Computed properties of InYScAl (F-43m)

This crystal was modelled from MgYScAl (F-43m) by replacing Mg by In.

Structure relaxed by r2SCAN in our DFT code. Relaxed separately: the hybrid HSE06 (our DFT code).

Computing times, on virtual CPUs of a shared AMD EPYC server
Method | k-points | One run
r2SCAN (our DFT code) | 9×9×9 | 24 s on 1 CPU
OFR2 (VASP) | 9×9×9 | not given
rSCAN (GPAW) | 9×9×9 | not given
HSE06 (our DFT code) | 7×7×7 | 44 s on 2 CPUs
HISS (our DFT code) | 7×7×7 | 46 s on 2 CPUs
One run is the wall time to compute the 4-atom cell from scratch, at fixed geometry with those k-points, plus any analysis of its bands, orbitals and charges, which differs between methods.

The plasma energy is the unscreened one, from the bands' slopes on the Fermi surface, which was sampled on a fine grid of its own, and not on the k-mesh. It is not the plasmon's energy, which is shifted by transitions between bands. Among metals that have been measured, Drude fits to optical data mostly come within 10% of such values for simple and noble metals. They are up to about 40% lower for transition metals and their compounds, and lower still for strongly correlated ones. The product ρλ of resistivity and mean free path follows from the Fermi surface alone, which was sampled on a fine grid of its own, and not on the k-mesh. It assumes one mean free path λ for all electrons, and gives neither ρ nor λ by itself. The smaller it is, the less resistivity a thin film's or wire's surfaces add. As a guide to real films it is rough: among metals that have been measured, fits to resistivity against thickness match it for some, and are larger for most, at times tenfold. HSE06 tends to make a metal's bands too wide and its moments too large, so a GGA is often nearer to measurement.

The crystal is cubic (F-43m). Its primitive cell in POSCAR format:
InYScAl
1.0
0 3.5786 3.5786
3.5786 0 3.5786
3.5786 3.5786 0
In Al Sc Y
1 1 1 1
Direct
0.75 0.75 0.75
0.25 0.25 0.25
0.5 0.5 0.5
0 0 0

Formation energy (eV/atom): r2SCAN gives −0.484, HSE06 gives −0.475
Volume per atom (Å³): r2SCAN gives 22.91, HSE06 gives 22.90
Drude plasma energy (mean over directions), in eV: r2SCAN gives 3.44
Resistivity times mean free path, ρλ (mean over directions), in 10⁻¹⁶ Ω m²: r2SCAN gives 22.4

It has no band gap in r2SCAN, and the states at the Fermi level are mainly Sc d and Y d. It has none in HSE06 or HISS either.

At 0 K, PBEsol in our DFT code finds an imaginary vibration in a supercell of 32 atoms, which may only come from too few k-points, though LDA in the program VASP finds no imaginary vibration at the zone centre.